Relaxed structures: MgGeP2

In MgGeP2, one Ge atom in 8 was replaced by Ni or Nb. All runs used one cell of 32 atoms, in which the atoms and the lattice relaxed.

MgGeP2 (I-42d), relaxed in BEEF-vdW (VASP):
{"group": "I-42d", "cell": {"a": 5.797, "c": 10.777}, "sites": [["Ge", "4b", 0, 0, 0.5], ["Mg", "4a", 0, 0, 0], ["P", "8d", 0.2225, 0.75, 0.625]]}

Ni substituting for Ge in MgGeP2 (I-42d), 1 in 8, spin-polarized, relaxed in r2SCAN (VASP):
{"group": "I-4", "cell": {"a": 8.175, "c": 20.761}, "sites": [["Ge", "2a", 0, 0, 0], ["Ge", "2b", 0, 0, 0.5], ["Ge", "2c", 0, 0.5, 0.25], ["Ge", "8g", 0.2491, 0.7499, 0.6268], ["Mg", "4e", 0, 0, 0.2517], ["Mg", "4f", 0, 0.5, 0.0023], ["Mg", "8g", 0.2431, 0.2555, 0.6283], ["Ni", "2d", 0, 0.5, 0.75], ["P", "8g", 0.0119, 0.2327, 0.4354], ["P", "8g", 0.0127, 0.7353, 0.1878], ["P", "8g", 0.0167, 0.2363, 0.9376], ["P", "8g", 0.021, 0.7255, 0.6928]]}

Ni substituting for Ge in MgGeP2 (I-42d), 1 in 8, spin-polarized, relaxed in PBEsol (GPAW) (doubtful):
{"group": "I-4", "cell": {"a": 8.184, "c": 20.681}, "sites": [["Ge", "2a", 0, 0, 0], ["Ge", "2b", 0, 0, 0.5], ["Ge", "2c", 0, 0.5, 0.25], ["Ge", "8g", 0.2481, 0.7496, 0.627], ["Mg", "4e", 0, 0, 0.2525], ["Mg", "4f", 0, 0.5, 0.0026], ["Mg", "8g", 0.2421, 0.255, 0.629], ["Ni", "2d", 0, 0.5, 0.75], ["P", "8g", 0.0113, 0.2328, 0.4351], ["P", "8g", 0.0124, 0.7367, 0.1881], ["P", "8g", 0.0154, 0.2372, 0.9374], ["P", "8g", 0.0206, 0.7233, 0.6944]]}

Ni substituting for Ge in MgGeP2 (I-42d), 1 in 8, spin-polarized, relaxed in BEEF-vdW (VASP):
{"group": "I-4", "cell": {"a": 8.154, "c": 21.569}, "sites": [["Ge", "2a", 0, 0, 0], ["Ge", "2b", 0, 0, 0.5], ["Ge", "2c", 0, 0.5, 0.25], ["Ge", "8g", 0.2478, 0.7495, 0.6256], ["Mg", "4e", 0, 0, 0.2521], ["Mg", "4f", 0, 0.5, 0.0009], ["Mg", "8g", 0.2468, 0.7469, 0.873], ["Ni", "2d", 0, 0.5, 0.75], ["P", "8g", 0.0111, 0.2357, 0.4365], ["P", "8g", 0.0137, 0.7376, 0.188], ["P", "8g", 0.0138, 0.237, 0.9377], ["P", "8g", 0.0168, 0.7236, 0.6902]]}

Nb substituting for Ge in MgGeP2 (I-42d), 1 in 8, spin-polarized, relaxed in r2SCAN (VASP):
{"group": "I-4", "cell": {"a": 8.131, "c": 21.533}, "sites": [["Ge", "2a", 0, 0, 0], ["Ge", "2b", 0, 0, 0.5], ["Ge", "2c", 0, 0.5, 0.25], ["Ge", "8g", 0.2417, 0.742, 0.1224], ["Mg", "4e", 0, 0, 0.2501], ["Mg", "4f", 0, 0.5, 0.5045], ["Mg", "8g", 0.2477, 0.2499, 0.6254], ["Nb", "2d", 0, 0.5, 0.75], ["P", "8g", 0.0091, 0.24, 0.4404], ["P", "8g", 0.0118, 0.7343, 0.1877], ["P", "8g", 0.0168, 0.2315, 0.9363], ["P", "8g", 0.0248, 0.7386, 0.6847]]}

Nb substituting for Ge in MgGeP2 (I-42d), 1 in 8, spin-polarized, relaxed in PBEsol (GPAW):
{"group": "I-4", "cell": {"a": 8.146, "c": 21.437}, "sites": [["Ge", "2a", 0, 0, 0], ["Ge", "2b", 0, 0, 0.5], ["Ge", "2c", 0, 0.5, 0.25], ["Ge", "8g", 0.2404, 0.7409, 0.1222], ["Mg", "4e", 0, 0, 0.2498], ["Mg", "4f", 0, 0.5, 0.5046], ["Mg", "8g", 0.2451, 0.2514, 0.6267], ["Nb", "2d", 0, 0.5, 0.75], ["P", "8g", 0.0063, 0.2404, 0.4402], ["P", "8g", 0.0105, 0.7346, 0.1877], ["P", "8g", 0.0164, 0.2318, 0.936], ["P", "8g", 0.0276, 0.7374, 0.6859]]}

Nb substituting for Ge in MgGeP2 (I-42d), 1 in 8, spin-polarized, relaxed in BEEF-vdW (VASP):
{"group": "I-4", "cell": {"a": 8.186, "c": 21.841}, "sites": [["Ge", "2a", 0, 0, 0], ["Ge", "2b", 0, 0, 0.5], ["Ge", "2c", 0, 0.5, 0.25], ["Ge", "8g", 0.2424, 0.7428, 0.1227], ["Mg", "4e", 0, 0, 0.2503], ["Mg", "4f", 0, 0.5, 0.5038], ["Mg", "8g", 0.2475, 0.2499, 0.6256], ["Nb", "2d", 0, 0.5, 0.75], ["P", "8g", 0.008, 0.2407, 0.4399], ["P", "8g", 0.0105, 0.7358, 0.1878], ["P", "8g", 0.0151, 0.2333, 0.9364], ["P", "8g", 0.023, 0.7382, 0.6854]]}
